Crystal record: TiPt4Al (F-43m)

TiPt4Al was derived from TiCo4Al (F-43m; itself made from TiCo2 by substitution) by replacing Co by Pt.

How was it computed?
We optimised the atoms and lattice with plane-wave r2SCAN in VASP, keeping the symmetry. For comparison we relaxed it with the machine-learned potential MACE-MPA-0.

Computing times, on virtual CPUs of a shared Intel Xeon server
Method | k-points | One run
r2SCAN (VASP) | 11×11×11 | not given
r2SCAN (GPAW) | 11×11×11 | 1.9 min on 8 CPUs
r2SCAN+rVV10 (VASP) | 11×11×11 | not given
MACE-MPA-0 | n/a | under 1 s on 1 CPU
One run is the wall time to compute the 6-atom cell from scratch, at fixed geometry with those k-points, plus any analysis of its bands, orbitals and charges, which differs between methods.

A machine-learned potential finds that this structure, once disturbed, distorts and gains at least 489 meV per atom. The density of states is a broadened average over interpolated bands, and can be 20% or more from the value at the Fermi level itself.

What does the calculation predict?
Method | Formation energy (eV/atom) | Volume per atom (Å³) | Density of states at E_F (states/eV per atom)
r2SCAN | −0.398 | 16.50 | 0.70
MACE-MPA-0 | −0.373 | 16.81 | n/a

It has no band gap in r2SCAN, and the states at the Fermi level are mainly Pt d and Ti d.

What is known of its stability?
At 0 K, MACE-MPA-0 finds it unstable, with imaginary vibration at the zone centre (down to 85i cm⁻¹).

Where are the atoms?
Cubic, F-43m (No. 216), with a = 7.343 Å
Al 4c (1/4, 1/4, 1/4)
Ti 4a (0, 0, 0)
Pt 16e (0.125, 0.125, 0.625)